Relaxed structures: Ba2AuAs

The crystal structure of Ba2AuAs was changed from Fm-3m to R3m or R-3m. The composition was held, and the atoms and the lattice relaxed within each structure's symmetry.

Ba2AuAs (Fm-3m), relaxed in r2SCAN (VASP):
{"group": "Fm-3m", "cell": {"a": 7.978}, "sites": [["As", "4b", 0, 0, 0.5], ["Au", "4a", 0, 0, 0], ["Ba", "8c", 0.25, 0.25, 0.25]]}

Ba2AuAs (Fm-3m), relaxed in LDA (Quantum ESPRESSO):
{"group": "Fm-3m", "cell": {"a": 7.766}, "sites": [["As", "4b", 0, 0, 0.5], ["Au", "4a", 0, 0, 0], ["Ba", "8c", 0.25, 0.25, 0.25]]}

Ba2AuAs (Fm-3m), relaxed in SCAN+rVV10 (VASP):
{"group": "Fm-3m", "cell": {"a": 7.927}, "sites": [["As", "4b", 0, 0, 0.5], ["Au", "4a", 0, 0, 0], ["Ba", "8c", 0.25, 0.25, 0.25]]}

Ba2AuAs (Fm-3m), relaxed in PBEsol+D3 (SIESTA):
{"group": "Fm-3m", "cell": {"a": 7.774}, "sites": [["As", "4b", 0, 0, 0.5], ["Au", "4a", 0, 0, 0], ["Ba", "8c", 0.25, 0.25, 0.25]]}

Ba2AuAs (R3m), relaxed in PBEsol (VASP):
{"group": "R3m", "cell": {"a": 4.638, "c": 23.228}, "sites": [["As", "3a", 0, 0, 0.5924], ["Au", "3a", 0, 0, 0.429], ["Ba", "3a", 0, 0, 0.0018], ["Ba", "3a", 0, 0, 0.1847]]}

Ba2AuAs (R-3m), relaxed in PBEsol (VASP):
{"group": "R-3m", "cell": {"a": 4.764, "c": 21.84}, "sites": [["As", "3b", 0, 0, 0.5], ["Au", "3a", 0, 0, 0], ["Ba", "6c", 0, 0, 0.2441]]}

Ba2AuAs (R-3m), relaxed in LDA (Quantum ESPRESSO):
{"group": "R-3m", "cell": {"a": 4.737, "c": 21.237}, "sites": [["As", "3b", 0, 0, 0.5], ["Au", "3a", 0, 0, 0], ["Ba", "6c", 0, 0, 0.2456]]}

Ba2AuAs (R-3m), relaxed in SCAN+rVV10 (VASP):
{"group": "R-3m", "cell": {"a": 4.805, "c": 22.105}, "sites": [["As", "3b", 0, 0, 0.5], ["Au", "3a", 0, 0, 0], ["Ba", "6c", 0, 0, 0.2436]]}
